Relaxed structures: HfNb2WN4

Films of HfNb2WN4 with (11-20) faces were cut to different thicknesses. Each has the bulk's composition, and bare surfaces. The in-plane lattice was held at the bulk's, and all atoms relaxed.

The (11-20) surface of HfNb2WN4 (P-6m2), 4.5 Å film, relaxed in r2SCAN:
24
Lattice="11.1962 0 0 0 5.1525 0 0 0 15.9677" pbc="T T F"
N 1.381 2.695 6.409
N 9.816 2.695 6.409
Hf 5.598 3.968 6.519
Nb 2.648 1.171 6.623
Nb 8.548 1.171 6.623
N 4.142 2.534 6.553
N 7.054 2.534 6.553
W 0 3.951 6.716
N 1.465 0.04 7.984
N 9.731 0.04 7.984
W 0 1.411 7.984
Hf 5.598 1.591 7.984
Nb 2.782 3.585 7.984
Nb 8.414 3.585 7.984
N 4.225 5.071 7.984
N 6.972 5.071 7.984
Nb 2.648 1.171 9.344
Nb 8.548 1.171 9.344
W 0 3.951 9.252
N 4.142 2.534 9.415
N 7.054 2.534 9.415
Hf 5.598 3.968 9.449
N 1.381 2.695 9.559
N 9.816 2.695 9.559

The (11-20) surface of HfNb2WN4 (P-6m2), 4.5 Å film, relaxed in PBEsol:
24
Lattice="11.0421 0 0 0 5.1403 0 0 0 15.9677" pbc="T T F"
N 1.353 2.661 6.422
N 9.689 2.661 6.422
Hf 5.521 3.985 6.523
Nb 2.621 1.143 6.627
Nb 8.421 1.143 6.627
N 4.072 2.544 6.56
N 6.97 2.544 6.56
W 0 3.964 6.718
N 1.422 0.04 7.984
N 9.62 0.04 7.984
W 0 1.456 7.984
Hf 5.521 1.596 7.984
Nb 2.741 3.562 7.984
Nb 8.301 3.562 7.984
N 4.152 5.067 7.984
N 6.89 5.067 7.984
W 0 3.964 9.249
Nb 2.621 1.143 9.341
Nb 8.421 1.143 9.341
N 4.072 2.544 9.407
N 6.97 2.544 9.407
Hf 5.521 3.985 9.445
N 1.353 2.661 9.546
N 9.689 2.661 9.546

The (11-20) surface of HfNb2WN4 (P-6m2), 5.9 Å film, relaxed in r2SCAN:
32
Lattice="11.1962 0 0 0 5.1525 0 0 0 17.4515" pbc="T T F"
N 1.328 2.603 6.529
N 4.112 2.557 6.525
N 7.084 2.557 6.525
N 9.869 2.603 6.529
Hf 5.598 3.989 6.473
Nb 2.67 1.114 6.614
Nb 8.526 1.114 6.614
W 0 4.058 6.799
Hf 5.598 1.63 7.936
Nb 2.787 3.507 7.924
Nb 8.409 3.507 7.924
N 4.163 5.125 7.857
N 7.033 5.125 7.857
N 1.401 0.063 8.038
N 9.795 0.063 8.038
W 0 1.604 7.954
N 1.401 2.639 9.413
N 9.795 2.639 9.413
Nb 2.787 0.931 9.527
Nb 8.409 0.931 9.527
W 0 4.18 9.497
Hf 5.598 4.206 9.515
N 4.163 2.549 9.595
N 7.033 2.549 9.595
W 0 1.482 10.653
Nb 2.67 3.69 10.838
Nb 8.526 3.69 10.838
N 1.328 0.027 10.923
N 9.869 0.027 10.923
N 4.112 5.133 10.926
N 7.084 5.133 10.926
Hf 5.598 1.413 10.978

The (11-20) surface of HfNb2WN4 (P-6m2), 5.9 Å film, relaxed in PBEsol:
32
Lattice="11.0421 0 0 0 5.1403 0 0 0 17.4515" pbc="T T F"
N 1.316 2.581 6.53
N 4.06 2.564 6.525
N 6.982 2.564 6.525
N 9.726 2.581 6.53
Hf 5.521 4.017 6.467
Nb 2.666 1.093 6.625
Nb 8.377 1.093 6.625
W 0 4.044 6.796
Hf 5.521 1.644 7.94
Nb 2.749 3.503 7.935
Nb 8.293 3.503 7.935
N 4.106 5.121 7.885
N 6.936 5.121 7.885
N 1.368 0.042 8.043
N 9.674 0.042 8.043
W 0 1.609 7.953
N 1.368 2.612 9.409
N 9.674 2.612 9.409
Nb 2.749 0.932 9.516
Nb 8.293 0.932 9.516
W 0 4.179 9.499
Hf 5.521 4.214 9.512
N 4.106 2.551 9.567
N 6.936 2.551 9.567
W 0 1.474 10.656
Nb 2.666 3.663 10.826
Nb 8.377 3.663 10.826
N 1.316 0.011 10.921
N 9.726 0.011 10.921
N 4.06 5.134 10.926
N 6.982 5.134 10.926
Hf 5.521 1.446 10.985

The (11-20) surface of HfNb2WN4 (P-6m2), 7.4 Å film, relaxed in r2SCAN:
40
Lattice="11.1962 0 0 0 5.1525 0 0 0 18.9354" pbc="T T F"
Hf 5.598 4.009 6.443
N 4.094 2.574 6.484
N 7.102 2.574 6.484
Nb 2.675 1.109 6.601
Nb 8.521 1.109 6.601
N 1.321 2.589 6.578
N 9.875 2.589 6.578
W 0 4.075 6.767
Hf 5.598 1.658 7.88
N 4.153 5.141 7.858
N 7.043 5.141 7.858
W 0 1.61 7.995
Nb 2.797 3.499 7.954
Nb 8.399 3.499 7.954
N 1.357 0.006 8.051
N 9.839 0.006 8.051
Nb 2.831 0.887 9.468
Nb 8.365 0.887 9.468
N 1.354 2.596 9.468
N 4.152 2.576 9.468
N 7.044 2.576 9.468
N 9.843 2.596 9.468
Hf 5.598 4.232 9.468
W 0 4.325 9.468
N 1.357 0.006 10.885
N 9.839 0.006 10.885
W 0 1.61 10.94
Nb 2.797 3.499 10.982
Nb 8.399 3.499 10.982
Hf 5.598 1.658 11.055
N 4.153 5.141 11.077
N 7.043 5.141 11.077
W 0 4.075 12.169
Nb 2.675 1.109 12.335
Nb 8.521 1.109 12.335
N 1.321 2.589 12.357
N 9.875 2.589 12.357
N 4.094 2.574 12.452
N 7.102 2.574 12.452
Hf 5.598 4.009 12.492

The (11-20) surface of HfNb2WN4 (P-6m2), 7.4 Å film, relaxed in PBEsol:
40
Lattice="11.0421 0 0 0 5.1403 0 0 0 18.9354" pbc="T T F"
Hf 5.521 4.031 6.447
N 4.041 2.577 6.492
N 7.001 2.577 6.492
Nb 2.655 1.091 6.615
Nb 8.387 1.091 6.615
N 1.305 2.577 6.565
N 9.737 2.577 6.565
W 0 4.057 6.778
Hf 5.521 1.663 7.882
N 4.1 5.127 7.881
N 6.942 5.127 7.881
W 0 1.612 7.996
Nb 2.753 3.487 7.958
Nb 8.289 3.487 7.958
N 1.347 0.01 8.054
N 9.695 0.01 8.054
Nb 2.801 0.879 9.468
Nb 8.241 0.879 9.468
N 1.334 2.58 9.468
N 4.097 2.569 9.468
N 6.945 2.569 9.468
N 9.708 2.58 9.468
Hf 5.521 4.238 9.468
W 0 4.311 9.468
N 1.347 0.01 10.881
N 9.695 0.01 10.881
W 0 1.612 10.94
Nb 2.753 3.487 10.977
Nb 8.289 3.487 10.977
Hf 5.521 1.663 11.053
N 4.1 5.127 11.054
N 6.942 5.127 11.054
W 0 4.057 12.158
Nb 2.655 1.091 12.321
Nb 8.387 1.091 12.321
N 1.305 2.577 12.37
N 4.041 2.577 12.443
N 7.001 2.577 12.443
N 9.737 2.577 12.37
Hf 5.521 4.031 12.489
